Computed properties of Lu2InF7 (Cmmm)

Lu2InF7 was built from Sc2InF7 (Cmmm) by replacing Sc by Lu.

r2SCAN: meta-GGA DFT (our DFT code), gave the structure
HSE06: hybrid DFT (VASP), at the r2SCAN geometry
SevenNet-0: machine-learned potential, relaxed for itself
DD-r2SCANH: dielectric-dependent hybrid DFT (VASP), at the r2SCAN geometry

Computing times, on virtual CPUs of a shared Intel Xeon server
Method | k-points | One run
r2SCAN (our DFT code) | 5×5×7 | 2.7 min on 1 CPU
DD-r2SCANH (VASP) | 3×3×4 | not given
HSE06 (VASP) | 3×3×4 | not given
SevenNet-0 | n/a | under 1 s on 1 CPU
One run is the wall time to compute the 10-atom cell from scratch, at fixed geometry with those k-points, plus any analysis of its bands, orbitals and charges, which differs between methods. One run of DD-r2SCANH (VASP) leaves out the run for its permittivity.

A machine-learned potential finds that this structure, once disturbed, distorts and gains at least 5 meV per atom. The DD-r2SCANH k-mesh misses a band edge, which was reached by a step of 0.16 eV along the r2SCAN bands. DD-r2SCANH is a dielectric-dependent global hybrid on r2SCAN, whose share of exact exchange is 1/ε∞. By the cell's electronic permittivity in r2SCAN, 1/ε∞ is 38.6%.

data_Lu2InF7
_symmetry_space_group_name_H-M 'Cmmm'
_symmetry_Int_Tables_number 65
_cell_length_a 6.875
_cell_length_b 11.126
_cell_length_c 4.268
_cell_angle_alpha 90
_cell_angle_beta 90
_cell_angle_gamma 90
loop_
_atom_site_label
_atom_site_fract_x
_atom_site_fract_y
_atom_site_fract_z
F1 0 0 0
F2 0 0.2041 0.5
F3 0.3113 0.1451 0
Lu1 0 0.1927 0
In1 0 0.5 0.5

Lu has 7 F at 2.14 to 2.22 Å.

Band gap (eV): r2SCAN gives 4.38, HSE06 gives 5.12, DD-r2SCANH gives 6.82
Formation energy (eV/atom): r2SCAN gives −3.843, SevenNet-0 gives −3.652
Volume per atom (Å³): r2SCAN gives 16.32, SevenNet-0 gives 16.64
Bulk modulus (GPa): SevenNet-0 gives 74
Harmonic-mean electron mass (m_e): r2SCAN gives 0.974
Harmonic-mean hole mass (m_e): r2SCAN gives 3.73

In r2SCAN the gap is indirect; the valence edge is mainly In s and F p; the conduction edge is mainly In p.

At 0 K, r2SCAN finds it unstable, with imaginary vibration at the zone centre (down to 66i cm⁻¹).